Zr4AuGe (P4/mcc)

The starting structure is a calculated one from the Alexandria database (agm005877213).

How was it computed?
Structure relaxed by r2SCAN in the program VASP. Also run on that structure: the hybrid HSE06 (VASP). Relaxed separately: PBEsol (Quantum ESPRESSO) and the machine-learned potential PET-OMat-S.

Computing times, on virtual CPUs of a shared AMD EPYC server
Method | k-points | One run
r2SCAN (VASP) | 5×5×6 | not given
r2SCAN (GPAW) | 5×5×6 | 8.6 min on 8 CPUs
PBEsol (Quantum ESPRESSO) | 5×5×6 | not given
SCAN+rVV10 (VASP) | 5×5×6 | not given
HSE06 (VASP) | 6×6×6 | not given
HSEsol (VASP) | 6×6×6 | not given
PET-OMat-S | n/a | under 1 s on 1 CPU
One run is the wall time to compute the 12-atom cell from scratch, at fixed geometry with those k-points, plus any analysis of its bands, orbitals and charges, which differs between methods. HSE06 (VASP) takes its exact exchange from every second k-point along each axis. HSEsol (VASP) takes its exact exchange from every second k-point along each axis.

HSE06 tends to make a metal's bands too wide and its moments too large, so a GGA is often nearer to measurement. The density of states is a broadened average over interpolated bands, and can be 20% or more from the value at the Fermi level itself.

Where are the atoms?
The crystal is tetragonal (P4/mcc). Its primitive cell in POSCAR format:
Zr4AuGe
1.0
6.701 0 0
0 6.701 0
0 0 5.5261
Ge Zr Au
2 8 2
Direct
0.5 0.5 0.25
0.5 0.5 0.75
0.1584 0.348 0
0.8416 0.652 0
0.652 0.1584 0
0.348 0.8416 0
0.1584 0.652 0.5
0.8416 0.348 0.5
0.652 0.8416 0.5
0.348 0.1584 0.5
0 0 0.25
0 0 0.75

What does the calculation predict?
Method | Formation energy (eV/atom) | Volume per atom (Å³) | Bulk modulus (GPa) | Density of states within 0.4 eV of E_F (states/eV per atom)
r2SCAN | −0.593 | 20.68 | n/a | 0.90
HSE06 | n/a | n/a | n/a | 0.69
PBEsol | −0.583 | 19.96 | n/a | 0.96
PET-OMat-S | −0.527 | 20.80 | 111 | n/a

It has no band gap in r2SCAN, and the states at the Fermi level are mainly Zr d. It has none in HSE06 or HSEsol either.

What is known of its stability?
At 0 K, PET-OMat-S finds no imaginary vibration in a supercell of 24 atoms.